Relaxed structures: Au2Al

The outermost plane of Al on both faces of a (110) film of Au2Al was replaced by Mg, Ga or In. The film has 12 atoms in its cell. They relaxed, at the in-plane lattice that an earlier step gave it.

A (110) film of Au2Al, about 8 Å thick, relaxed in PBEsol (our DFT code):
12
Lattice="4.2489 0 0 0 6.0089 0 0 0 19.3736" pbc="T T F"
Al 2.124 3.004 6.487
Au 0 1.574 6.587
Au 0 4.435 6.587
Al 0 0 8.575
Au 2.124 1.511 8.659
Au 2.124 4.497 8.659
Au 0 1.493 10.715
Au 0 4.516 10.715
Al 2.124 3.004 10.799
Au 2.124 1.43 12.787
Au 2.124 4.579 12.787
Al 0 0 12.886

A (110) film of Au2Al, about 8 Å thick, relaxed in r2SCAN (VASP):
12
Lattice="4.2489 0 0 0 6.0089 0 0 0 19.3736" pbc="T T F"
Au 0 1.561 6.522
Al 2.124 3.004 6.479
Au 0 4.448 6.522
Al 0 0 8.54
Au 2.124 1.519 8.654
Au 2.124 4.49 8.654
Au 0 1.486 10.72
Au 0 4.523 10.72
Al 2.124 3.004 10.834
Al 0 0 12.895
Au 2.124 1.443 12.851
Au 2.124 4.565 12.851

A (110) film of Au2Al, about 8 Å thick, with Mg for the outermost Al, relaxed in PBEsol (our DFT code):
12
Lattice="4.2489 0 0 0 6.0089 0 0 0 19.3979" pbc="T T F"
Mg 2.124 3.004 6.206
Au 0 1.469 6.596
Au 0 4.54 6.596
Au 2.124 1.509 8.629
Au 2.124 4.5 8.629
Al 0 0 8.685
Al 2.124 3.004 10.713
Au 0 1.496 10.769
Au 0 4.513 10.769
Au 2.124 1.535 12.801
Au 2.124 4.473 12.801
Mg 0 0 13.192

A (110) film of Au2Al, about 8 Å thick, with Mg for the outermost Al, relaxed in r2SCAN (VASP):
12
Lattice="4.2489 0 0 0 6.0089 0 0 0 19.3979" pbc="T T F"
Mg 2.124 3.004 6.223
Au 0 1.456 6.521
Au 0 4.553 6.521
Al 0 0 8.639
Au 2.124 1.515 8.636
Au 2.124 4.493 8.636
Au 0 1.489 10.762
Al 2.124 3.004 10.758
Au 0 4.52 10.762
Au 2.124 1.548 12.877
Au 2.124 4.46 12.877
Mg 0 0 13.175

A (110) film of Au2Al, about 8 Å thick, with Ga for the outermost Al, relaxed in PBEsol (our DFT code):
12
Lattice="4.2489 0 0 0 6.0089 0 0 0 19.3979" pbc="T T F"
Ga 2.124 3.004 6.314
Au 0 1.57 6.652
Au 0 4.439 6.652
Al 0 0 8.628
Au 2.124 1.515 8.653
Au 2.124 4.494 8.653
Au 0 1.489 10.745
Au 0 4.52 10.745
Al 2.124 3.004 10.77
Au 2.124 1.434 12.746
Au 2.124 4.575 12.746
Ga 0 0 13.084

A (110) film of Au2Al, about 8 Å thick, with Ga for the outermost Al, relaxed in r2SCAN (VASP):
12
Lattice="4.2489 0 0 0 6.0089 0 0 0 19.3979" pbc="T T F"
Ga 2.124 3.004 6.283
Au 0 1.546 6.59
Au 0 4.463 6.59
Al 0 0 8.602
Au 2.124 1.522 8.649
Au 2.124 4.487 8.649
Au 0 1.483 10.749
Au 0 4.526 10.749
Al 2.124 3.004 10.796
Au 2.124 1.459 12.808
Au 2.124 4.55 12.808
Ga 0 0 13.115

A (110) film of Au2Al, about 8 Å thick, with In for the outermost Al, relaxed in PBEsol (our DFT code):
12
Lattice="4.2489 0 0 0 6.0089 0 0 0 19.3979" pbc="T T F"
In 2.124 3.004 5.958
Au 0 1.46 6.648
Au 0 4.549 6.648
Au 2.124 1.516 8.605
Au 2.124 4.493 8.605
Al 0 0 8.723
Al 2.124 3.004 10.675
Au 0 1.489 10.793
Au 0 4.52 10.793
Au 2.124 1.544 12.75
Au 2.124 4.465 12.75
In 0 0 13.439

A (110) film of Au2Al, about 8 Å thick, with In for the outermost Al, relaxed in r2SCAN (VASP):
12
Lattice="4.2489 0 0 0 6.0089 0 0 0 19.3979" pbc="T T F"
In 2.124 3.004 5.88
Au 0 1.45 6.602
Au 0 4.559 6.602
Au 2.124 1.523 8.604
Au 2.124 4.486 8.604
Al 0 0 8.7
Al 2.124 3.004 10.698
Au 0 1.482 10.794
Au 0 4.527 10.794
Au 2.124 1.554 12.796
Au 2.124 4.454 12.796
In 0 0 13.518
